Relaxed structures: C6H6N4O2

Hydrostatic pressure was applied to C6H6N4O2. The atoms and the lattice relaxed at each pressure.

C6H6N4O2 (P-1), relaxed in HSE06+D3 (VASP):
{"group": "P-1", "cell": {"a": 5.025, "b": 7.034, "c": 10.076, "alpha": 70.85, "beta": 82.6, "gamma": 81.39}, "sites": [["C", "2i", 0.1788, 0.6492, 0.5569], ["C", "2i", 0.275, 0.4769, 0.1385], ["C", "2i", 0.3067, 0.7991, 0.576], ["C", "2i", 0.4158, 0.4096, 0.7264], ["C", "2i", 0.4652, 0.4383, 0.2501], ["C", "2i", 0.4894, 0.1853, 0.7935], ["H", "2i", 0.0321, 0.333, 0.0663], ["H", "2i", 0.0339, 0.6845, 0.4788], ["H", "2i", 0.0945, 0.1504, 0.8637], ["H", "2i", 0.2222, 0.1759, 0.2019], ["H", "2i", 0.2695, 0.9557, 0.511], ["H", "2i", 0.3188, 0.9319, 0.9123], ["N", "2i", 0.1629, 0.3184, 0.1395], ["N", "2i", 0.2353, 0.4562, 0.6313], ["N", "2i", 0.2875, 0.0837, 0.8667], ["N", "2i", 0.4799, 0.7548, 0.6727], ["O", "2i", 0.2288, 0.649, 0.0523], ["O", "2i", 0.2781, 0.8913, 0.2277]]}

C6H6N4O2 (P-1), relaxed in r2SCAN+D3(BJ)-ATM (our DFT code):
{"group": "P-1", "cell": {"a": 5.007, "b": 7.041, "c": 9.964, "alpha": 71.32, "beta": 81.18, "gamma": 80.65}, "sites": [["C", "2i", 0.1805, 0.6478, 0.5572], ["C", "2i", 0.2752, 0.4778, 0.1385], ["C", "2i", 0.309, 0.7975, 0.5753], ["C", "2i", 0.418, 0.4093, 0.7262], ["C", "2i", 0.4634, 0.4385, 0.2507], ["C", "2i", 0.4947, 0.1855, 0.7925], ["H", "2i", 0.0339, 0.3349, 0.0649], ["H", "2i", 0.0353, 0.6828, 0.4797], ["H", "2i", 0.0954, 0.1511, 0.8651], ["H", "2i", 0.2214, 0.1775, 0.201], ["H", "2i", 0.272, 0.9534, 0.5101], ["H", "2i", 0.3233, 0.9323, 0.9114], ["N", "2i", 0.1632, 0.3197, 0.1387], ["N", "2i", 0.236, 0.455, 0.6319], ["N", "2i", 0.2904, 0.084, 0.8672], ["N", "2i", 0.4822, 0.7544, 0.6719], ["O", "2i", 0.23, 0.6495, 0.0527], ["O", "2i", 0.2699, 0.8908, 0.2304]]}

C6H6N4O2 (P-1), at 2 GPa, relaxed in HSE06+D3 (VASP):
{"group": "P-1", "cell": {"a": 4.909, "b": 6.882, "c": 9.681, "alpha": 71.82, "beta": 80.19, "gamma": 80.28}, "sites": [["C", "2i", 0.1694, 0.6544, 0.5558], ["C", "2i", 0.2756, 0.4751, 0.138], ["C", "2i", 0.2995, 0.8065, 0.5751], ["C", "2i", 0.4136, 0.4109, 0.7244], ["C", "2i", 0.4669, 0.4349, 0.251], ["C", "2i", 0.4919, 0.1835, 0.7904], ["H", "2i", 0.0211, 0.6903, 0.4777], ["H", "2i", 0.0278, 0.3329, 0.0628], ["H", "2i", 0.0848, 0.1474, 0.8638], ["H", "2i", 0.2169, 0.1701, 0.2002], ["H", "2i", 0.2613, 0.9655, 0.51], ["H", "2i", 0.3184, 0.9256, 0.9119], ["N", "2i", 0.1614, 0.3162, 0.137], ["N", "2i", 0.2286, 0.4583, 0.6295], ["N", "2i", 0.2845, 0.0798, 0.8662], ["N", "2i", 0.4769, 0.7612, 0.6718], ["O", "2i", 0.2309, 0.6508, 0.051], ["O", "2i", 0.2652, 0.8935, 0.2342]]}

C6H6N4O2 (P-1), at 2 GPa, relaxed in rVV10 (our DFT code):
{"group": "P-1", "cell": {"a": 4.918, "b": 6.916, "c": 9.626, "alpha": 71.83, "beta": 79.09, "gamma": 79.49}, "sites": [["C", "2i", 0.1657, 0.6587, 0.5541], ["C", "2i", 0.2777, 0.4749, 0.1382], ["C", "2i", 0.2985, 0.8102, 0.5719], ["C", "2i", 0.4119, 0.4125, 0.7235], ["C", "2i", 0.468, 0.4333, 0.2522], ["C", "2i", 0.4927, 0.1847, 0.7896], ["H", "2i", 0.0155, 0.6952, 0.4766], ["H", "2i", 0.0278, 0.3341, 0.062], ["H", "2i", 0.0797, 0.1472, 0.863], ["H", "2i", 0.217, 0.1684, 0.2007], ["H", "2i", 0.2622, 0.9694, 0.5048], ["H", "2i", 0.3191, 0.9238, 0.9108], ["N", "2i", 0.1616, 0.3162, 0.1372], ["N", "2i", 0.2244, 0.4607, 0.6285], ["N", "2i", 0.2827, 0.0794, 0.8657], ["N", "2i", 0.4773, 0.7646, 0.6692], ["O", "2i", 0.233, 0.6521, 0.0499], ["O", "2i", 0.2593, 0.8927, 0.2351]]}

C6H6N4O2 (P-1), at 2 GPa, relaxed in r2SCAN+D3(BJ) (our DFT code):
{"group": "P-1", "cell": {"a": 4.888, "b": 6.872, "c": 9.555, "alpha": 72.25, "beta": 78.8, "gamma": 79.54}, "sites": [["C", "2i", 0.1692, 0.6541, 0.5562], ["C", "2i", 0.2763, 0.4754, 0.1376], ["C", "2i", 0.3017, 0.8064, 0.5737], ["C", "2i", 0.4146, 0.4108, 0.7247], ["C", "2i", 0.4657, 0.4344, 0.2514], ["C", "2i", 0.4963, 0.1835, 0.7899], ["H", "2i", 0.0197, 0.6898, 0.479], ["H", "2i", 0.0299, 0.3342, 0.0606], ["H", "2i", 0.0844, 0.1469, 0.8647], ["H", "2i", 0.2164, 0.1705, 0.1992], ["H", "2i", 0.2644, 0.9649, 0.5075], ["H", "2i", 0.3229, 0.9246, 0.9104], ["N", "2i", 0.1625, 0.3167, 0.1355], ["N", "2i", 0.2276, 0.4575, 0.6306], ["N", "2i", 0.2864, 0.0792, 0.8666], ["N", "2i", 0.4793, 0.7621, 0.6706], ["O", "2i", 0.2328, 0.6512, 0.0508], ["O", "2i", 0.2569, 0.8931, 0.2358]]}

C6H6N4O2 (P-1), at 2 GPa, relaxed in r2SCAN+D3(BJ)-ATM (our DFT code):
{"group": "P-1", "cell": {"a": 4.896, "b": 6.882, "c": 9.593, "alpha": 72.23, "beta": 78.97, "gamma": 79.62}, "sites": [["C", "2i", 0.1704, 0.6537, 0.5564], ["C", "2i", 0.2759, 0.4759, 0.1378], ["C", "2i", 0.3016, 0.8058, 0.5746], ["C", "2i", 0.4153, 0.4106, 0.7244], ["C", "2i", 0.4654, 0.4349, 0.2514], ["C", "2i", 0.4968, 0.1835, 0.7897], ["H", "2i", 0.0213, 0.6893, 0.4792], ["H", "2i", 0.0296, 0.3344, 0.0614], ["H", "2i", 0.086, 0.1477, 0.8655], ["H", "2i", 0.2162, 0.171, 0.1995], ["H", "2i", 0.2633, 0.9643, 0.5091], ["H", "2i", 0.3237, 0.9253, 0.9109], ["N", "2i", 0.1621, 0.317, 0.1361], ["N", "2i", 0.2291, 0.4574, 0.6302], ["N", "2i", 0.2875, 0.0796, 0.8669], ["N", "2i", 0.4789, 0.7616, 0.6714], ["O", "2i", 0.2321, 0.6512, 0.0512], ["O", "2i", 0.2574, 0.8932, 0.2364]]}

C6H6N4O2 (P-1), at 4 GPa, relaxed in HSE06+D3 (VASP):
{"group": "P-1", "cell": {"a": 4.824, "b": 6.77, "c": 9.466, "alpha": 72.56, "beta": 78.72, "gamma": 79.57}, "sites": [["C", "2i", 0.1644, 0.6573, 0.5554], ["C", "2i", 0.2754, 0.4742, 0.1377], ["C", "2i", 0.296, 0.8113, 0.5749], ["C", "2i", 0.4135, 0.4111, 0.723], ["C", "2i", 0.4669, 0.4329, 0.2517], ["C", "2i", 0.4957, 0.1819, 0.7886], ["H", "2i", 0.0136, 0.6932, 0.4776], ["H", "2i", 0.0243, 0.3331, 0.0602], ["H", "2i", 0.0806, 0.1458, 0.8663], ["H", "2i", 0.2113, 0.1663, 0.1992], ["H", "2i", 0.2567, 0.972, 0.5098], ["H", "2i", 0.3212, 0.9211, 0.9129], ["N", "2i", 0.1598, 0.315, 0.1351], ["N", "2i", 0.2256, 0.4587, 0.6283], ["N", "2i", 0.2851, 0.077, 0.8673], ["N", "2i", 0.4764, 0.7656, 0.6715], ["O", "2i", 0.232, 0.6526, 0.0507], ["O", "2i", 0.2541, 0.8956, 0.2392]]}

C6H6N4O2 (P-1), at 4 GPa, relaxed in rVV10 (our DFT code):
{"group": "P-1", "cell": {"a": 4.839, "b": 6.813, "c": 9.442, "alpha": 72.56, "beta": 77.81, "gamma": 78.9}, "sites": [["C", "2i", 0.1607, 0.6607, 0.5543], ["C", "2i", 0.2771, 0.4741, 0.1381], ["C", "2i", 0.2942, 0.8142, 0.5725], ["C", "2i", 0.4124, 0.4124, 0.7222], ["C", "2i", 0.4678, 0.4315, 0.2528], ["C", "2i", 0.4973, 0.183, 0.7876], ["H", "2i", 0.008, 0.6972, 0.4772], ["H", "2i", 0.0245, 0.3342, 0.0594], ["H", "2i", 0.0771, 0.1452, 0.8656], ["H", "2i", 0.2112, 0.1652, 0.1997], ["H", "2i", 0.2561, 0.9749, 0.506], ["H", "2i", 0.3235, 0.9194, 0.9115], ["N", "2i", 0.1604, 0.315, 0.135], ["N", "2i", 0.2221, 0.4606, 0.6274], ["N", "2i", 0.2848, 0.0765, 0.8669], ["N", "2i", 0.4763, 0.7685, 0.6693], ["O", "2i", 0.2335, 0.6537, 0.0502], ["O", "2i", 0.248, 0.8947, 0.2404]]}

C6H6N4O2 (P-1), at 4 GPa, relaxed in r2SCAN+D3(BJ)-ATM (our DFT code):
{"group": "P-1", "cell": {"a": 4.813, "b": 6.777, "c": 9.406, "alpha": 72.9, "beta": 77.67, "gamma": 78.97}, "sites": [["C", "2i", 0.1647, 0.656, 0.5564], ["C", "2i", 0.2756, 0.4745, 0.1376], ["C", "2i", 0.2975, 0.8101, 0.5744], ["C", "2i", 0.4155, 0.4107, 0.7232], ["C", "2i", 0.4652, 0.4329, 0.2521], ["C", "2i", 0.4988, 0.8183, 0.212], ["H", "2i", 0.0128, 0.6918, 0.4796], ["H", "2i", 0.0262, 0.3341, 0.0587], ["H", "2i", 0.0827, 0.1451, 0.8676], ["H", "2i", 0.2104, 0.1672, 0.1986], ["H", "2i", 0.2583, 0.9702, 0.5089], ["H", "2i", 0.328, 0.9204, 0.9118], ["N", "2i", 0.1608, 0.3153, 0.1339], ["N", "2i", 0.2259, 0.4574, 0.6293], ["N", "2i", 0.2891, 0.0764, 0.868], ["N", "2i", 0.4781, 0.7656, 0.6708], ["O", "2i", 0.2329, 0.6525, 0.0511], ["O", "2i", 0.2458, 0.8954, 0.2411]]}

C6H6N4O2 (P-1), at 6 GPa, relaxed in HSE06+D3 (VASP):
{"group": "P-1", "cell": {"a": 4.754, "b": 6.687, "c": 9.327, "alpha": 73.1, "beta": 77.65, "gamma": 79.07}, "sites": [["C", "2i", 0.1609, 0.6585, 0.5552], ["C", "2i", 0.2746, 0.4733, 0.1376], ["C", "2i", 0.294, 0.8143, 0.5746], ["C", "2i", 0.4142, 0.4108, 0.722], ["C", "2i", 0.4661, 0.4314, 0.2524], ["C", "2i", 0.4998, 0.8198, 0.2127], ["H", "2i", 0.0078, 0.6944, 0.4778], ["H", "2i", 0.0214, 0.3332, 0.0579], ["H", "2i", 0.0785, 0.1432, 0.8677], ["H", "2i", 0.2057, 0.1637, 0.1987], ["H", "2i", 0.2539, 0.9761, 0.5094], ["H", "2i", 0.3256, 0.917, 0.9143], ["N", "2i", 0.1579, 0.3141, 0.1335], ["N", "2i", 0.2239, 0.4583, 0.6275], ["N", "2i", 0.2873, 0.0743, 0.8684], ["N", "2i", 0.4766, 0.7687, 0.6709], ["O", "2i", 0.2331, 0.6537, 0.0505], ["O", "2i", 0.2433, 0.8973, 0.2429]]}
